Sr2Hg4CdSn (R-3m)

Sr2Hg4CdSn was derived from Sr2Hg4CdIn (R-3m; itself made from SrHg2In by substitution) by replacing In by Sn.

How was it computed?
GPAW relaxed the cell in PBEsol, with GPAW's PBE PAW data sets, plane waves to 550 eV, Gaussian smearing of 0.1 eV. A copy was also relaxed with the machine-learned potential PET-OMAD-S.

Computing times, on virtual CPUs of a shared server
Method | k-points | One run
PBEsol (GPAW) | 8×8×8 | 3.6 min on 8 CPUs
PET-OMAD-S | n/a | under 1 s on 1 CPU
One run is the wall time to compute the 8-atom cell from scratch, at fixed geometry with those k-points, plus any analysis of its bands, orbitals and charges, which differs between methods.

The density of states is a broadened average over interpolated bands, and can be 20% or more from the value at the Fermi level itself.

Where are the atoms?
data_Sr2Hg4CdSn
_symmetry_space_group_name_H-M 'R-3m'
_symmetry_Int_Tables_number 166
_cell_length_a 5.267
_cell_length_b 5.267
_cell_length_c 25.49
_cell_angle_alpha 90
_cell_angle_beta 90
_cell_angle_gamma 120
loop_
_atom_site_label
_atom_site_fract_x
_atom_site_fract_y
_atom_site_fract_z
Sr1 0 0 0.252
Cd1 0 0 0.5
Sn1 0 0 0
Hg1 0 0 0.3794
Hg2 0 0 0.1279

What does the calculation predict?
Formation energy (eV/atom): PBEsol gives −0.448, PET-OMAD-S gives −0.460
Volume per atom (Å³): PBEsol gives 25.52, PET-OMAD-S gives 25.40
Bulk modulus (GPa): PET-OMAD-S gives 41
Density of states at E_F (states/eV per atom): PBEsol gives 0.49
Shear modulus (GPa): PET-OMAD-S gives 9
Highest phonon at Γ (cm⁻¹): PET-OMAD-S gives 125

It has no band gap in PBEsol. Local-orbital PBE in the program CP2K disagrees on the volume per atom, giving 28.02 Å³.

What is known of its stability?
At 0 K, local-orbital PBE in the program CP2K finds no imaginary vibration at the zone centre.